Relaxed structures: NaBaAgSnS4

The amount of As in NaBaAgSnS4 was varied, by putting it in place of one S atom in cells of 32 and 8 atoms. In each cell the atoms and the lattice relaxed.

NaBaAgSnS4 (I-4), relaxed in OFR2 (VASP):
{"group": "I-4", "cell": {"a": 7.066, "c": 7.986}, "sites": [["Ag", "2b", 0, 0, 0.5], ["Ba", "2c", 0, 0.5, 0.25], ["Na", "2a", 0, 0, 0], ["S", "8g", 0.1906, 0.7065, 0.5811], ["Sn", "2d", 0, 0.5, 0.75]]}

As substituting for S in NaBaAgSnS4 (I-4), 6.25% As, spin-polarized, relaxed in r2SCAN (our DFT code):
32
Lattice="7.0749 -7.086 -0.038 7.1855 7.1973 -0.0253 7.0941 0.0631 8.1173" pbc="T T T"
S 5.575 -2.18 0.53
Na 14.196 0.156 0.469
S 8.552 -4.818 0.581
S 8.616 2.274 0.63
S 5.683 4.95 0.635
Sn 7.066 -3.497 1.925
Ba 10.639 0.03 2.015
Ba 3.604 0.126 2.028
Sn 7.159 3.643 1.997
S 12.913 2.195 3.207
S 8.385 -2.039 3.296
S 8.525 5.108 3.323
S 5.797 2.202 3.362
Na 10.723 3.649 4.006
Ag 7.14 0.09 4.139
Ag 14.285 0.137 4.074
Na 10.637 -3.417 4.189
S 12.2 -1.212 4.667
S 9.276 1.415 4.688
S 16.367 1.505 4.679
S 12.179 5.917 4.672
Ba 14.253 -3.495 5.986
Sn 17.805 0.134 6.037
Ba 14.185 3.659 5.995
Sn 10.696 0.04 6.107
S 16.436 -1.331 7.359
S 12.068 1.6 7.361
S 19.166 1.567 7.414
As 9.213 -1.476 7.503
Na 14.222 0.108 8.025
Ag 17.81 3.651 8.008
Ag 10.691 3.643 8.059

As substituting for S in NaBaAgSnS4 (I-4), 6.25% As, spin-polarized, relaxed in PBEsol (our DFT code):
32
Lattice="7.0118 -7.0085 -0.0262 7.132 7.129 -0.0208 7.0447 0.0635 7.9613" pbc="T T T"
S 8.513 -4.772 0.539
S 5.489 -2.157 0.487
Na 14.082 0.167 0.624
S 8.577 2.25 0.583
S 5.613 4.904 0.581
Sn 7.013 -3.453 1.879
Sn 7.105 3.615 1.949
Ba 10.541 0.024 1.986
Ba 3.589 0.139 1.982
S 12.821 2.137 3.155
S 8.314 -1.988 3.271
S 5.752 2.161 3.317
S 8.459 5.102 3.273
Na 10.65 3.624 3.92
Ag 7.094 0.108 4.02
Ag 14.175 0.15 4.029
Na 10.546 -3.367 4.219
S 12.13 5.875 4.549
S 12.137 -1.185 4.576
S 9.184 1.411 4.572
S 16.207 1.496 4.59
Ba 14.147 -3.462 5.874
Sn 17.674 0.139 5.938
Ba 14.067 3.64 5.878
Sn 10.593 0.038 6.011
S 11.973 1.618 7.242
S 16.314 -1.349 7.251
S 19.033 1.578 7.321
As 9.119 -1.491 7.403
Na 14.11 0.107 7.816
Ag 10.612 3.608 7.891
Ag 17.679 3.606 7.85

As substituting for S in NaBaAgSnS4 (I-4), 25% As, relaxed in r2SCAN (our DFT code):
8
Lattice="3.6309 3.6955 4.0283 -3.7079 -3.6575 4.0637 3.5299 -3.5169 -4.0961" pbc="T T T"
Na 3.451 -3.416 -3.586
As 2.109 -1.52 -0.771
S 1.443 -4.833 0.531
Ba 3.526 0.042 1.912
Sn -0.089 -3.599 1.99
S 1.297 -2.043 3.246
Ag 0.02 0.016 4.083
S 2.092 1.418 4.533

As substituting for S in NaBaAgSnS4 (I-4), 25% As, relaxed in PBEsol (our DFT code):
8
Lattice="3.6093 3.6821 3.9557 -3.6732 -3.6079 3.9458 3.4873 -3.4961 -4.0101" pbc="T T T"
Na 3.416 -3.391 -3.425
As 2.059 -1.538 -0.745
S 1.45 -4.777 0.46
Ba 3.497 0.054 1.845
Sn -0.095 -3.547 1.919
S 1.299 -1.987 3.176
Ag 0.043 0.024 4.011
S 2.056 1.438 4.374

As substituting for S in NaBaAgSnS4 (I-4), 25% As, relaxed in OFR2 (VASP):
8
Lattice="3.609 3.6682 3.9544 -3.6745 -3.6222 3.9715 3.49 -3.4834 -4.011" pbc="T T T"
Na 3.422 -3.393 -3.474
As 2.063 -1.516 -0.744
S 1.434 -4.796 0.487
Sn -0.095 -3.556 1.942
Ba 3.501 0.052 1.862
S 1.306 -2.011 3.196
Ag 0.029 0.019 4.018
S 2.069 1.429 4.408
